Relaxed structures: Pd7GaAs2

Films of Pd7GaAs2 with (100) faces were cut to different thicknesses. Each has the bulk's composition, and bare surfaces. Indices refer to the conventional cell of the ordered crystal (I4/mmm). The in-plane lattice was held at the bulk's, and all atoms relaxed.

Pd7GaAs2 (I4/mmm), relaxed in PBEsol:
{"group": "I4/mmm", "cell": {"a": 3.935, "c": 20.063}, "sites": [["As", "4e", 0, 0, 0.17], ["Ga", "2b", 0, 0, 0.5], ["Pd", "2a", 0, 0, 0], ["Pd", "4d", 0, 0.5, 0.25], ["Pd", "8g", 0, 0.5, 0.0954]]}

The (100) surface of Pd7GaAs2 (I4/mmm), 3.9 Å film, relaxed in r2SCAN:
20
Lattice="20.1667 0 0 0 3.9674 0 0 0 14.9676" pbc="T T F"
Pd 10.083 1.984 5.987
Pd 8.044 0 6.256
Pd 12.122 0 6.256
As 6.634 1.984 6.526
As 13.533 1.984 6.526
Pd 5.244 0 6.616
Pd 14.923 0 6.616
Pd 1.554 0 6.776
Pd 18.613 0 6.776
Ga 0 1.984 7.18
Ga 10.083 0 7.788
Pd 8.529 1.984 8.191
Pd 11.637 1.984 8.191
As 3.449 0 8.441
As 16.717 0 8.441
Pd 4.84 1.984 8.351
Pd 15.327 1.984 8.351
Pd 2.039 1.984 8.711
Pd 18.128 1.984 8.711
Pd 0 0 8.981

The (100) surface of Pd7GaAs2 (I4/mmm), 3.9 Å film, relaxed in PBEsol:
20
Lattice="20.0625 0 0 0 3.9352 0 0 0 14.9676" pbc="T T F"
Pd 10.031 1.968 6.049
Pd 8.023 0 6.292
Pd 12.04 0 6.292
Pd 5.23 0 6.622
Pd 14.832 0 6.622
As 6.618 1.968 6.56
As 13.445 1.968 6.56
Pd 1.556 0 6.738
Pd 18.506 0 6.738
Ga 0 1.968 7.113
Ga 10.031 0 7.855
Pd 8.475 1.968 8.229
Pd 11.587 1.968 8.229
Pd 4.801 1.968 8.346
Pd 15.262 1.968 8.346
As 3.413 0 8.408
As 16.649 0 8.408
Pd 2.009 1.968 8.675
Pd 18.054 1.968 8.675
Pd 0 0 8.919

The (100) surface of Pd7GaAs2 (I4/mmm), 5.9 Å film, relaxed in r2SCAN:
30
Lattice="20.1667 0 0 0 3.9674 0 0 0 16.9353" pbc="T T F"
As 6.643 1.984 6.369
As 13.524 1.984 6.369
Pd 1.752 0 6.501
Pd 8.059 0 6.537
Pd 12.107 0 6.537
Pd 18.415 0 6.501
Pd 5.202 0 6.599
Pd 14.964 0 6.599
Ga 0 1.984 6.665
Pd 10.083 1.984 6.849
Pd 0 0 8.468
As 3.454 0 8.468
Ga 10.083 0 8.468
As 16.713 0 8.468
Pd 2.008 1.984 8.468
Pd 4.973 1.984 8.468
Pd 7.879 1.984 8.468
Pd 12.287 1.984 8.468
Pd 15.194 1.984 8.468
Pd 18.159 1.984 8.468
Pd 10.083 1.984 10.086
Pd 5.202 0 10.336
Pd 14.964 0 10.336
Ga 0 1.984 10.27
Pd 1.752 0 10.434
Pd 8.059 0 10.399
Pd 12.107 0 10.399
Pd 18.415 0 10.434
As 6.643 1.984 10.566
As 13.524 1.984 10.566

The (100) surface of Pd7GaAs2 (I4/mmm), 5.9 Å film, relaxed in PBEsol:
30
Lattice="20.0625 0 0 0 3.9352 0 0 0 16.9353" pbc="T T F"
As 6.608 1.968 6.372
As 13.455 1.968 6.372
Pd 1.772 0 6.528
Pd 18.29 0 6.528
Pd 5.174 0 6.609
Pd 8.018 0 6.555
Pd 12.044 0 6.555
Pd 14.888 0 6.609
Ga 0 1.968 6.672
Pd 10.031 1.968 6.857
Pd 0 0 8.468
As 3.446 0 8.468
Ga 10.031 0 8.468
As 16.617 0 8.468
Pd 2.001 1.968 8.468
Pd 4.963 1.968 8.468
Pd 7.838 1.968 8.468
Pd 12.225 1.968 8.468
Pd 15.1 1.968 8.468
Pd 18.061 1.968 8.468
Pd 10.031 1.968 10.078
Pd 5.174 0 10.327
Pd 14.888 0 10.327
Ga 0 1.968 10.263
Pd 1.772 0 10.407
Pd 8.018 0 10.38
Pd 12.044 0 10.38
Pd 18.29 0 10.407
As 6.608 1.968 10.563
As 13.455 1.968 10.563

The (100) surface of Pd7GaAs2 (I4/mmm), 7.9 Å film, relaxed in r2SCAN:
40
Lattice="20.1667 0 0 0 3.9674 0 0 0 18.9029" pbc="T T F"
As 6.724 1.984 6.305
As 13.443 1.984 6.305
Pd 8.139 0 6.507
Pd 12.028 0 6.507
Pd 1.548 0 6.595
Pd 5.332 0 6.585
Pd 14.835 0 6.585
Pd 18.619 0 6.595
Ga 0 1.984 6.843
Pd 10.083 1.984 6.871
As 3.468 0 8.222
As 16.698 0 8.222
Ga 10.083 0 8.38
Pd 1.99 1.984 8.525
Pd 4.992 1.984 8.466
Pd 7.828 1.984 8.471
Pd 12.339 1.984 8.471
Pd 15.175 1.984 8.466
Pd 18.177 1.984 8.525
Pd 0 0 8.855
Pd 10.083 1.984 10.048
Pd 2.255 0 10.432
Pd 5.092 0 10.437
Pd 8.094 0 10.378
Pd 12.073 0 10.378
Pd 15.075 0 10.437
Pd 17.912 0 10.432
Ga 0 1.984 10.523
As 6.615 1.984 10.68
As 13.552 1.984 10.68
Pd 0 0 12.032
Ga 10.083 0 12.06
Pd 4.752 1.984 12.318
Pd 8.536 1.984 12.308
Pd 11.631 1.984 12.308
Pd 15.415 1.984 12.318
Pd 1.944 1.984 12.396
Pd 18.222 1.984 12.396
As 3.359 0 12.598
As 16.807 0 12.598

The (100) surface of Pd7GaAs2 (I4/mmm), 7.9 Å film, relaxed in PBEsol:
40
Lattice="20.0625 0 0 0 3.9352 0 0 0 18.9029" pbc="T T F"
As 6.708 1.968 6.3
As 13.355 1.968 6.3
Pd 8.115 0 6.515
Pd 11.948 0 6.515
Pd 1.549 0 6.631
Pd 5.333 0 6.624
Pd 14.73 0 6.624
Pd 18.513 0 6.631
Ga 0 1.968 6.86
Pd 10.031 1.968 6.879
As 3.464 0 8.235
As 16.599 0 8.235
Ga 10.031 0 8.396
Pd 1.993 1.968 8.545
Pd 4.983 1.968 8.479
Pd 7.79 1.968 8.47
Pd 12.272 1.968 8.47
Pd 15.079 1.968 8.479
Pd 18.069 1.968 8.545
Pd 0 0 8.858
Pd 10.031 1.968 10.045
Pd 2.241 0 10.432
Pd 5.048 0 10.424
Pd 8.038 0 10.358
Pd 12.024 0 10.358
Pd 15.014 0 10.424
Pd 17.822 0 10.432
Ga 0 1.968 10.507
As 6.567 1.968 10.668
As 13.495 1.968 10.668
Pd 0 0 12.024
Ga 10.031 0 12.043
Pd 4.698 1.968 12.279
Pd 8.482 1.968 12.272
Pd 11.581 1.968 12.272
Pd 15.364 1.968 12.279
Pd 1.917 1.968 12.388
Pd 18.146 1.968 12.388
As 3.323 0 12.603
As 16.739 0 12.603
